NaV6CuO12 (P2)

The starting structure is that of NaCo3O6 (P2), with Co replaced by V, and the Na on one of its sites replaced by Cu.

Method
VASP relaxed the atoms and the lattice in PBE+U, with PBE PAW potentials (O, Na_pv, V_pv, Cu), a 520 eV cutoff, Gaussian smearing of 0.05 eV, U = 3.25 eV on V d and 5×3×4 k-points along the computed cell's own vectors. r2SCAN was run once at that geometry, with no U, from the same starting spins. The spins are collinear and spin–orbit coupling is left out, so no moment has an orbital part. An atom's moment is the part within a sphere round it, so the atoms' moments needn't add up to the cell's. In a test, such moments on V to Ni lay typically 0.2 to 0.4 μB from measured ordered moments. In a test, a search of spin orders like the one below ended with antiparallel spins for three in four known antiferromagnets, and with parallel ones for seven in eight ferromagnets.

Computing times, on virtual CPUs of a shared server
Method | k-points | Work | Runs | Total CPU time
PBE+U (VASP) | 5×3×4 | 1 cell of 20 atoms, relaxed | 6 | 4.6 h
r2SCAN (VASP) | 5×3×4 | 1 cell of 20 atoms, fixed geometry | 1 | 82 min
A total includes any relaxation, mostly from another method's geometry, and further runs for band edges, spin states, other properties or references, whose cells and meshes can differ.

The atoms moved far, or the cell changed much in shape, as it relaxed. So its bonds may not be those of the starting structure. The PBE+U formation energy is against the pure elements, each relaxed by the same method but with no U on V. It includes the fitted corrections of Wang et al. (2021) that the Materials Project uses: −0.687 eV for each O and −1.700 eV for each V. In a test on known compounds, such values lay typically 0.05 eV per atom from measured enthalpies, and over 0.18 in one case of ten. It doesn't show whether the crystal is stable against other compounds.

Structure
The crystal is monoclinic, P2 (No. 3), with a = 5.078 Å, b = 9.216 Å, c = 6.062 Å, β = 111.6°. These and the sites are of the conventional cell, and the computed one has 20 atoms.

Element | Site | Position | Spin moment in PBE+U (μB) | Spin moment in r2SCAN (μB)
O | 2e | 0.2339, 0.1746, 0.6825 | −0.01 | −0.01
O | 2e | 0.2474, 0.6777, 0.3309 | −0.04 | −0.05
O | 2e | 0.2427, 0.0070, 0.3232 | −0.03 | −0.04
O | 2e | 0.2380, 0.5093, 0.6899 | −0.01 | −0.01
O | 2e | 0.2395, 0.3398, 0.3224 | −0.03 | −0.03
O | 2e | 0.2536, 0.8428, 0.6711 | −0.04 | −0.05
Na | 1a | 0, 0.1682, 0 | 0.00 | 0.00
V | 1b | 0, 0.6789, 1/2 | 1.09 | 1.16
V | 1d | 1/2, 0.8405, 1/2 | 1.07 | 1.12
V | 1d | 1/2, 0.5073, 1/2 | 1.86 | 1.70
V | 1d | 1/2, 0.1744, 1/2 | 1.84 | 1.65
V | 1b | 0, 0.3373, 1/2 | 1.09 | 1.18
V | 1b | 0, 0.0107, 1/2 | 1.07 | 1.15
Cu | 1c | 1/2, 0.5135, 0 | −0.03 | −0.06

Results
Net spin moment of the 20-atom cell: PBE+U gives 8.00 μB, r2SCAN gives 8.00 μB
Formation energy: PBE+U gives −2.276 eV/atom
Volume: PBE+U gives 13.19 Å³ per atom

In PBE+U the state given has parallel spins, and a gap at the computed k-points. Its spins started with sizes of 3 μB on V and 1 μB on Cu. The crystal was first relaxed from a start with parallel spins, and two other patterns of signs were then tried at that geometry. The first state is the one given. The nearest other had antiparallel spins that don't cancel, with a net moment of 4.00 μB for this cell, and lay 12 meV per atom of V above it. An order that wasn't tried may lie lower. The relaxation kept the symmetry of the atoms and their starting spins. Any distortions of under 0.02 Å were then averaged out.